Triclinic FeCo2NiPd from first principles

This crystal was built from FeCo2Ni2 (C2/m; itself made from Ni by substitution) by replacing 50% of the Ni by Pd in an ordered pattern.

The geometry is from PBEsol (VASP, 450 eV cutoff) under symmetry constraints. Single-point runs followed with r2SCAN (VASP). Values from the machine-learned potential PET-OMat-S follow a separate relaxation.

Computing times, on virtual CPUs of a shared Intel Xeon server
Method | k-points | One run
PBEsol (VASP) | 9×8×6 | not given
r2SCAN (VASP) | 9×8×6 | not given
PET-OMat-S | n/a | under 1 s on 1 CPU
PBEsol+DMFT (w2dynamics) | 8×8×6 | 23 min on 16 CPUs
One run is the wall time to compute the 10-atom cell from scratch, at fixed geometry with those k-points, plus any analysis of its bands, orbitals and charges, which differs between methods. DMFT's k-points and times are for primitive cells, which can have fewer atoms, and one run covers its bands and all the iterations of its loop.

The density of states is a broadened average over interpolated bands, and can be 20% or more from the value at the Fermi level itself. The spins were started parallel, and another order may lie lower.

Property | PBEsol | PET-OMat-S | r2SCAN
Formation energy (eV/atom) | 0.036 | 0.023 | n/a
Spin moment per atom (μB) | 1.38 | n/a | 1.51
Volume per atom (Å³) | 11.49 | 12.01 | n/a
Bulk modulus (GPa) | n/a | 156 | n/a
Density of states within 0.4 eV of E_F (states/eV per atom) | 1.06 | n/a | 0.84

It has no band gap in PBEsol. Dynamical mean-field theory (PBEsol+DMFT in w2dynamics; U = 7.3 eV and J = 0.88 eV on Co d; U = 6.6 eV and J = 0.82 eV on Fe d; U = 8.5 eV and J = 0.93 eV on Ni d; U = 5.1 eV and J = 0.7 eV on Pd d) describes the paramagnet at 600 K. Such results depend on U and J. The paramagnet is a bad metal, in which d electrons of Fe scatter too strongly to form quasiparticles, so it has no mass enhancement. It has unscreened d moments of up to 2.2 μB.

At 0 K, PET-OMat-S finds no imaginary vibration in a supercell of 80 atoms. In PBEsol it is unstable against its elements.

The crystal is triclinic (P-1). Its primitive cell in POSCAR format:
FeCo2NiPd
1.0
-4.1741 1.2476 0.0007
0.0205 5.0581 -0.0055
-1.1422 -1.2632 -5.4317
Fe Co Ni Pd
2 4 2 2
Direct
0.4986 0.2447 0.4996
0.5014 0.7553 0.5004
0.8984 0.9497 0.6882
0.9054 0.44 0.6832
0.1016 0.0503 0.3118
0.0946 0.56 0.3168
0.3064 0.1446 0.8902
0.6936 0.8554 0.1098
0.287 0.656 0.8997
0.713 0.344 0.1003